Eu3MoC7 (Cmcm)

The starting structure is that of Dy3MoB7 (Cmcm), with Dy replaced by Eu, and B replaced by C.

VASP relaxed the atoms and the lattice in PBE+U, with PBE PAW potentials (C, Mo_pv, Eu), a 520 eV cutoff, Gaussian smearing of 0.1 eV, U = 6 eV on Eu f and 7×7×2 k-points along the computed cell's own vectors. The spins are collinear and spin–orbit coupling is left out, so no moment has an orbital part. An atom's moment is the part within a sphere round it, so the atoms' moments needn't add up to the cell's. In a test, a search of spin orders like the one below ended with antiparallel spins for three in four known antiferromagnets, and with parallel ones for seven in eight ferromagnets.

Computing times, on virtual CPUs of a shared server
Method | k-points | Work | Runs | Total CPU time
PBE+U (VASP) | 7×7×2 | 1 cell of 22 atoms, relaxed | 7 | 77 h
A total includes any relaxation, mostly from another method's geometry, and further runs for band edges, spin states, other properties or references, whose cells and meshes can differ.

A machine-learned potential finds that the relaxed structure, once disturbed, distorts and gains about 38 meV per atom or more. The atoms moved far, or the cell changed much in shape, as it relaxed. So its bonds may not be those of the starting structure. The PBE+U formation energy is against the pure elements, each relaxed by the same method, and has no fitted corrections. In a test on known compounds, such values lay typically 0.05 eV per atom from measured enthalpies, and over 0.18 in one case of ten.

Net spin moment of the 22-atom cell: PBE+U gives 42.01 μB
Formation energy: PBE+U gives 0.309 eV/atom
Volume: PBE+U gives 15.33 Å³ per atom

In PBE+U the state given has parallel spins, and no gap or one of under 0.1 eV. Its spins started with sizes of 7 μB on Eu. The crystal was first relaxed from a start with parallel spins, and two other patterns of signs were then tried at that geometry. The first state is the one given. The nearest other had antiparallel spins that don't cancel, with a net moment of 28.07 μB for this cell, and lay 4 meV per atom of Eu above it. So small a difference leaves the true order open. The relaxation kept the symmetry of the atoms and their starting spins. Any distortions of under 0.02 Å were then averaged out.

As the formation energy is positive, the crystal is unstable against its elements in this method.

The crystal is orthorhombic, Cmcm (No. 63), with a = 3.879 Å, b = 13.337 Å, c = 13.036 Å. These and the sites are of the conventional cell, and the computed one has 22 atoms.

Element | Site | Position | Spin moment in PBE+U (μB)
C | 8f | 0, 0.0013, 0.6480 | −0.02
C | 8f | 0, 0.1950, 0.1031 | −0.04
C | 8f | 0, 0.1022, 0.1352 | 0.00
C | 4c | 0, 0.0591, 3/4 | 0.00
Mo | 4c | 0, 0.4782, 1/4 | −0.18
Eu | 4c | 0, 0.7391, 1/4 | 6.71
Eu | 8f | 0, 0.3729, 0.0258 | 6.72